Hexagonal Hf3Co2Cu3 from first principles

The starting structure is a calculated one from the Alexandria database (agm005578673).

How was it computed?
Structure relaxed by r2SCAN in the program VASP. Also run on that structure: the hybrid HSE06 (VASP). Relaxed separately: PBEsol (VASP) and the machine-learned potential SevenNet-0.

Computing times, on virtual CPUs of a shared Intel Xeon server
Method | k-points | One run
r2SCAN (VASP) | 7×7×12 | not given
r2SCAN (GPAW) | 7×7×12 | 2 min on 8 CPUs
PBEsol (VASP) | 7×7×12 | not given
r2SCAN+rVV10 (VASP) | 7×7×12 | not given
MS-B86bl (VASP) | 7×7×12 | not given
HSE06 (VASP) | 6×6×10 | not given
SevenNet-0 | n/a | under 1 s on 1 CPU
One run is the wall time to compute the 8-atom cell from scratch, at fixed geometry with those k-points, plus any analysis of its bands, orbitals and charges, which differs between methods. HSE06 (VASP) takes its exact exchange from every second k-point along each axis.

The properties listed below are for a state with no moment on Co. HSE06 tends to make a metal's bands too wide and its moments too large, so a GGA is often nearer to measurement. The density of states is a broadened average over interpolated bands, and can be 20% or more from the value at the Fermi level itself.

Where are the atoms?
The crystal is hexagonal (P-62m). Its primitive cell in POSCAR format:
Hf3Co2Cu3
1.0
6.6524 0 0
-3.3262 5.7611 0
0 0 3.1591
Co Cu Hf
2 3 3
Direct
0.3333 0.6667 0.5
0.6667 0.3333 0.5
0.777 0 0.5
0.223 0.223 0.5
0 0.777 0.5
0.4135 0 0
0.5865 0.5865 0
0 0.4135 0

What does the calculation predict?
Property | Method and value
Formation energy (eV/atom) | r2SCAN gives −0.187, PBEsol gives −0.254, SevenNet-0 gives −0.257
Volume per atom (Å³) | r2SCAN gives 15.13, PBEsol gives 14.88, SevenNet-0 gives 15.48
Bulk modulus (GPa) | SevenNet-0 gives 111
Density of states at E_F (states/eV per atom) | r2SCAN gives 0.72, HSE06 gives 0.46, PBEsol gives 0.84

It has no band gap in r2SCAN, and the states at the Fermi level are mainly Co d and Hf d. It has none in HSE06 either.

What is known of its stability?
At 0 K, SevenNet-0 finds no imaginary vibration in a supercell of 16 atoms.